Triclinic Co4Cu3Ag3Al4 from first principles

Co4Cu3Ag3Al4 was modelled from Co2Ag3Al2 (C2/m; itself made from Al by substitution) by replacing 50% of the Ag by Cu in an ordered pattern.

VASP relaxed the cell in r2SCAN, with PBE PAW potentials (Al, Co, Cu, Ag), a 500 eV cutoff, Gaussian smearing of 0.1 eV. A copy was also relaxed with PBEsol (VASP) and the machine-learned potential MACE-MPA-0.

Computing times, on virtual CPUs of a shared Intel Xeon server
Method | k-points | One run
r2SCAN (VASP) | 7×6×4 | not given
r2SCAN (GPAW) | 7×6×4 | 8.2 min on 8 CPUs
PBEsol (VASP) | 7×6×4 | not given
MGGAC (VASP) | 7×6×4 | not given
MACE-MPA-0 | n/a | under 1 s on 1 CPU
One run is the wall time to compute the 14-atom cell from scratch, at fixed geometry with those k-points, plus any analysis of its bands, orbitals and charges, which differs between methods.

The properties listed below are for a state with no moment on Co. The density of states is a broadened average over interpolated bands, and can be 20% or more from the value at the Fermi level itself. The k-mesh alone can make changes of about 3% in the density of states, so its trend here is hardly resolved.

Method | Formation energy (eV/atom) | Volume per atom (Å³) | Bulk modulus (GPa) | Density of states within 0.4 eV of E_F (states/eV per atom)
r2SCAN | 0.028 | 12.98 | n/a | 0.61
PBEsol | −0.054 | 12.82 | n/a | 0.72
MACE-MPA-0 | −0.056 | 13.39 | 121 | n/a

It has no band gap in r2SCAN, and the states at the Fermi level are mainly Co d. The force field EAM has no result, as it relaxes the crystal to another structure.

At 0 K, MACE-MPA-0 finds no imaginary vibration in a supercell of 56 atoms. In r2SCAN it is unstable against its elements.

The crystal is triclinic (P-1). Its primitive cell in POSCAR format:
Co4Cu3Ag3Al4
1.0
1.3785 4.3793 -0.0091
5.6052 -0.0287 0.0203
-2.829 -0.1684 -7.4018
Al Co Cu Ag
4 4 3 3
Direct
0.2797 0.9732 0.0727
0.2691 0.4696 0.0842
0.7309 0.0304 0.9158
0.7203 0.5268 0.9273
0.1413 0.1338 0.817
0.1456 0.6134 0.8259
0.8544 0.8866 0.1741
0.8587 0.3662 0.183
0 0.75 0.5
0.5581 0.1881 0.6535
0.4419 0.3119 0.3465
0 0.25 0.5
0.5437 0.6834 0.6497
0.4563 0.8166 0.3503